Relaxed structures: W3Ag

Hydrostatic pressure was applied to W3Ag. The atoms and the lattice relaxed at each pressure.

W3Ag (Cmmm), relaxed in r2SCAN+rVV10 (VASP):
{"group": "Cmmm", "cell": {"a": 3.173, "b": 4.395, "c": 9.142}, "sites": [["Ag", "2d", 0, 0, 0.5], ["W", "2a", 0, 0, 0], ["W", "4l", 0, 0.5, 0.2404]]}

W3Ag (Cmmm), at 1.5 GPa, relaxed in PBEsol (VASP):
{"group": "Cmmm", "cell": {"a": 3.181, "b": 4.377, "c": 9.093}, "sites": [["Ag", "2d", 0, 0, 0.5], ["W", "2a", 0, 0, 0], ["W", "4l", 0, 0.5, 0.2421]]}

W3Ag (Cmmm), at 3 GPa, relaxed in PBEsol (VASP):
{"group": "Cmmm", "cell": {"a": 3.177, "b": 4.367, "c": 9.07}, "sites": [["Ag", "2d", 0, 0, 0.5], ["W", "2a", 0, 0, 0], ["W", "4l", 0, 0.5, 0.2425]]}

W3Ag (Cmmm), at 4.5 GPa, relaxed in PBEsol (VASP):
{"group": "Cmmm", "cell": {"a": 3.174, "b": 4.358, "c": 9.049}, "sites": [["Ag", "2d", 0, 0, 0.5], ["W", "2a", 0, 0, 0], ["W", "4l", 0, 0.5, 0.2428]]}

W3Ag (Cmmm), at 4.5 GPa, relaxed in r2SCAN+rVV10 (VASP):
{"group": "Cmmm", "cell": {"a": 3.163, "b": 4.366, "c": 9.074}, "sites": [["Ag", "2d", 0, 0, 0.5], ["W", "2a", 0, 0, 0], ["W", "4l", 0, 0.5, 0.2415]]}
